Relaxed structures: Ag3Cu

The amount of Au in Ag3Cu was varied, by putting it in place of one Cu atom in cells of 32 and 16 atoms. In each cell the atoms and the lattice relaxed.

Ag3Cu (P4/nmm), relaxed in HSE06:
{"group": "P4/nmm", "origin": 2, "cell": {"a": 2.891, "c": 15.638}, "sites": [["Ag", "2c", 0.25, 0.25, 0.1609], ["Ag", "2c", 0.25, 0.25, 0.4322], ["Ag", "2c", 0.25, 0.25, 0.7034], ["Cu", "2c", 0.25, 0.25, 0.954]]}

Au substituting for Cu in Ag3Cu (P4/nmm), 12.5% Au, relaxed in r2SCAN:
{"group": "I4mm", "cell": {"a": 5.757, "c": 30.994}, "sites": [["Ag", "2a", 0, 0, 0.1498], ["Ag", "2a", 0, 0, 0.2842], ["Ag", "2a", 0, 0, 0.4145], ["Ag", "2a", 0, 0, 0.6499], ["Ag", "2a", 0, 0, 0.7835], ["Ag", "2a", 0, 0, 0.9207], ["Ag", "4b", 0, 0.5, 0.1498], ["Ag", "4b", 0, 0.5, 0.2838], ["Ag", "4b", 0, 0.5, 0.4184], ["Ag", "8c", 0.2477, 0.2477, 0.8508], ["Ag", "8c", 0.2482, 0.2482, 0.5828], ["Ag", "8c", 0.2497, 0.2497, 0.2168], ["Au", "2a", 0, 0, 0.0195], ["Cu", "2a", 0, 0, 0.5264], ["Cu", "4b", 0, 0.5, 0.0227], ["Cu", "8c", 0.2305, 0.2305, 0.4752]]}

Au substituting for Cu in Ag3Cu (P4/nmm), 12.5% Au, relaxed in PBEsol:
{"group": "I4mm", "cell": {"a": 5.709, "c": 30.53}, "sites": [["Ag", "2a", 0, 0, 0.1501], ["Ag", "2a", 0, 0, 0.2841], ["Ag", "2a", 0, 0, 0.414], ["Ag", "2a", 0, 0, 0.6503], ["Ag", "2a", 0, 0, 0.7833], ["Ag", "2a", 0, 0, 0.9202], ["Ag", "4b", 0, 0.5, 0.1503], ["Ag", "4b", 0, 0.5, 0.2837], ["Ag", "4b", 0, 0.5, 0.4176], ["Ag", "8c", 0.2476, 0.2476, 0.8504], ["Ag", "8c", 0.2483, 0.2483, 0.5834], ["Ag", "8c", 0.2496, 0.2496, 0.2169], ["Au", "2a", 0, 0, 0.0201], ["Cu", "2a", 0, 0, 0.5267], ["Cu", "4b", 0, 0.5, 0.0233], ["Cu", "8c", 0.2317, 0.2317, 0.4747]]}

Au substituting for Cu in Ag3Cu (P4/nmm), 12.5% Au, relaxed in HSE06:
{"group": "I4mm", "cell": {"a": 5.813, "c": 31.267}, "sites": [["Ag", "2a", 0, 0, 0.15], ["Ag", "2a", 0, 0, 0.2841], ["Ag", "2a", 0, 0, 0.4147], ["Ag", "2a", 0, 0, 0.65], ["Ag", "2a", 0, 0, 0.7834], ["Ag", "2a", 0, 0, 0.92], ["Ag", "4b", 0, 0.5, 0.1501], ["Ag", "4b", 0, 0.5, 0.2837], ["Ag", "4b", 0, 0.5, 0.4176], ["Ag", "8c", 0.248, 0.248, 0.8505], ["Ag", "8c", 0.2483, 0.2483, 0.5832], ["Ag", "8c", 0.2498, 0.2498, 0.2169], ["Au", "2a", 0, 0, 0.0204], ["Cu", "2a", 0, 0, 0.5263], ["Cu", "4b", 0, 0.5, 0.0234], ["Cu", "8c", 0.2338, 0.2338, 0.4747]]}

Au substituting for Cu in Ag3Cu (P4/nmm), 25% Au, relaxed in r2SCAN:
16
Lattice="-2.877 2.877 0 -2.877 -2.877 0 2.877 0 15.6737" pbc="T T T"
Au -4.316 0 0.728
Cu -1.439 0 0.699
Ag -2.877 -1.439 2.688
Ag -2.877 1.439 2.688
Ag -4.316 0 4.758
Ag -1.439 0 4.765
Ag -2.877 -1.439 6.831
Ag -2.877 1.439 6.831
Ag -1.439 0 8.897
Ag 1.439 0 8.892
Ag 0 -1.439 10.963
Ag 0 1.439 10.963
Ag -1.439 0 13.035
Ag 1.439 0 13.047
Cu 0 -1.439 14.801
Cu 0 1.439 14.801

Au substituting for Cu in Ag3Cu (P4/nmm), 25% Au, relaxed in PBEsol:
16
Lattice="-2.8481 2.8481 0 -2.8481 -2.8481 0 2.8481 0 15.4751" pbc="T T T"
Au -4.272 0 0.73
Cu -1.424 0 0.718
Ag -2.848 -1.424 2.669
Ag -2.848 1.424 2.669
Ag -4.272 0 4.707
Ag -1.424 0 4.713
Ag -2.848 -1.424 6.746
Ag -2.848 1.424 6.746
Ag -1.424 0 8.78
Ag 1.424 0 8.775
Ag 0 -1.424 10.813
Ag 0 1.424 10.813
Ag -1.424 0 12.855
Ag 1.424 0 12.86
Cu 0 -1.424 14.604
Cu 0 1.424 14.604

Au substituting for Cu in Ag3Cu (P4/nmm), 25% Au, relaxed in HSE06:
16
Lattice="-2.9072 2.9072 0 -2.9072 -2.9072 0 2.9072 0 15.7621" pbc="T T T"
Au -4.361 0 0.739
Cu -1.454 0 0.739
Ag -2.907 -1.454 2.705
Ag -2.907 1.454 2.705
Ag -4.361 0 4.783
Ag -1.454 0 4.794
Ag -2.907 -1.454 6.867
Ag -2.907 1.454 6.867
Ag -1.454 0 8.944
Ag 1.454 0 8.938
Ag 0 -1.454 11.019
Ag 0 1.454 11.019
Ag -1.454 0 13.107
Ag 1.454 0 13.1
Cu 0 -1.454 14.886
Cu 0 1.454 14.886
